Relaxed structures: CdSnO2

Hydrostatic pressure was applied to CdSnO2. The atoms and the lattice relaxed at each pressure.

CdSnO2 (P4mm), unstable to distortion according to a learned potential, relaxed in PBEsol+D3 (GPAW):
{"group": "P4mm", "cell": {"a": 3.882, "c": 4.285}, "sites": [["Cd", "1b", 0.5, 0.5, 0.7569], ["O", "2c", 0, 0.5, 0.005], ["Sn", "1a", 0, 0, 0.233]]}

CdSnO2 (P4mm), at 1 GPa, relaxed in r2SCAN+D3(BJ) (VASP):
{"group": "P4mm", "cell": {"a": 3.872, "c": 4.333}, "sites": [["Cd", "1b", 0.5, 0.5, 0.7515], ["O", "2c", 0, 0.5, 0.0089], ["Sn", "1a", 0, 0, 0.2307]]}

CdSnO2 (P4mm), at 1 GPa, relaxed in rev-vdW-DF2 (VASP):
{"group": "P4mm", "cell": {"a": 3.954, "c": 4.29}, "sites": [["Cd", "1b", 0.5, 0.5, 0.7597], ["O", "2c", 0, 0.5, 0.0034], ["Sn", "1a", 0, 0, 0.2335]]}

CdSnO2 (P4mm), at 1 GPa, relaxed in PBEsol+D3 (GPAW):
{"group": "P4mm", "cell": {"a": 3.869, "c": 4.183}, "sites": [["Cd", "1b", 0.5, 0.5, 0.7488], ["O", "2c", 0, 0.5, 0.0061], ["Sn", "1a", 0, 0, 0.2389]]}

CdSnO2 (P4mm), at 2 GPa, relaxed in r2SCAN+D3(BJ) (VASP):
{"group": "P4mm", "cell": {"a": 3.861, "c": 4.259}, "sites": [["Cd", "1b", 0.5, 0.5, 0.7456], ["O", "2c", 0, 0.5, 0.0098], ["Sn", "1a", 0, 0, 0.2348]]}

CdSnO2 (P4mm), at 2 GPa, relaxed in rev-vdW-DF2 (VASP):
{"group": "P4mm", "cell": {"a": 3.941, "c": 4.191}, "sites": [["Cd", "1b", 0.5, 0.5, 0.7518], ["O", "2c", 0, 0.5, 0.0045], ["Sn", "1a", 0, 0, 0.2393]]}

CdSnO2 (P4mm), at 2 GPa, relaxed in PBEsol+D3 (GPAW):
{"group": "P4mm", "cell": {"a": 3.86, "c": 4.102}, "sites": [["Cd", "1b", 0.5, 0.5, 0.7423], ["O", "2c", 0, 0.5, 0.007], ["Sn", "1a", 0, 0, 0.2438]]}

CdSnO2 (P4mm), at 2 GPa, relaxed in r2SCAN+rVV10 (VASP):
{"group": "P4mm", "cell": {"a": 3.86, "c": 4.246}, "sites": [["Cd", "1b", 0.5, 0.5, 0.7443], ["O", "2c", 0, 0.5, 0.01], ["Sn", "1a", 0, 0, 0.2357]]}

CdSnO2 (P4mm), at 3 GPa, relaxed in r2SCAN+D3(BJ) (VASP):
{"group": "P4mm", "cell": {"a": 3.852, "c": 4.193}, "sites": [["Cd", "1b", 0.5, 0.5, 0.7404], ["O", "2c", 0, 0.5, 0.0106], ["Sn", "1a", 0, 0, 0.2384]]}

CdSnO2 (P4mm), at 3 GPa, relaxed in rev-vdW-DF2 (VASP):
{"group": "P4mm", "cell": {"a": 3.932, "c": 4.109}, "sites": [["Cd", "1b", 0.5, 0.5, 0.7454], ["O", "2c", 0, 0.5, 0.0053], ["Sn", "1a", 0, 0, 0.244]]}

CdSnO2 (P4mm), at 3 GPa, relaxed in PBEsol+D3 (GPAW):
{"group": "P4mm", "cell": {"a": 3.851, "c": 4.038}, "sites": [["Cd", "1b", 0.5, 0.5, 0.7368], ["O", "2c", 0, 0.5, 0.0077], ["Sn", "1a", 0, 0, 0.2477]]}
